Tetragonal CrFeAs from first principles

The starting structure is that of Mn2As (P4/nmm), with Mn replaced by equal parts of Cr and Fe in one ordered arrangement.

How was it computed?
VASP relaxed the cell in PBEsol, with PBE PAW potentials (Cr_pv, Fe, As), a 500 eV cutoff, Gaussian smearing of 0.1 eV. A copy was also relaxed with the machine-learned potential MACE-MPA-0.

Computing times, on virtual CPUs of a shared server
Method | k-points | One run
PBEsol (VASP) | 11×11×7 | 2.2 min on 8 CPUs
MACE-MPA-0 | n/a | under 1 s on 1 CPU
One run is the wall time to compute the 6-atom cell from scratch, at fixed geometry with those k-points, plus any analysis of its bands, orbitals and charges, which differs between methods.

Bulk CrFeAs was computed with parallel spins. At its relaxed geometry under PBEsol, the lower of two antiparallel starts ends within 15 meV per magnetic atom, so the true order is left open.

Where are the atoms?
The crystal is tetragonal (P4/nmm). Its primitive cell in POSCAR format:
CrFeAs
1.0
3.5682 0 0
0 3.5682 0
0 0 5.8535
Cr Fe As
2 2 2
Direct
0.5 0 0.3246
0 0.5 0.6754
0.5 0.5 0
0 0 0
0.5 0 0.7339
0 0.5 0.2661

What does the calculation predict?
Property | Method and value
Formation energy (eV/atom) | MACE-MPA-0 gives −0.057
Volume per atom (Å³) | MACE-MPA-0 gives 13.09
Bulk modulus (GPa) | MACE-MPA-0 gives 144

What is known of its stability?
At 0 K, PBEsol in the program GPAW finds no imaginary vibration at the zone centre.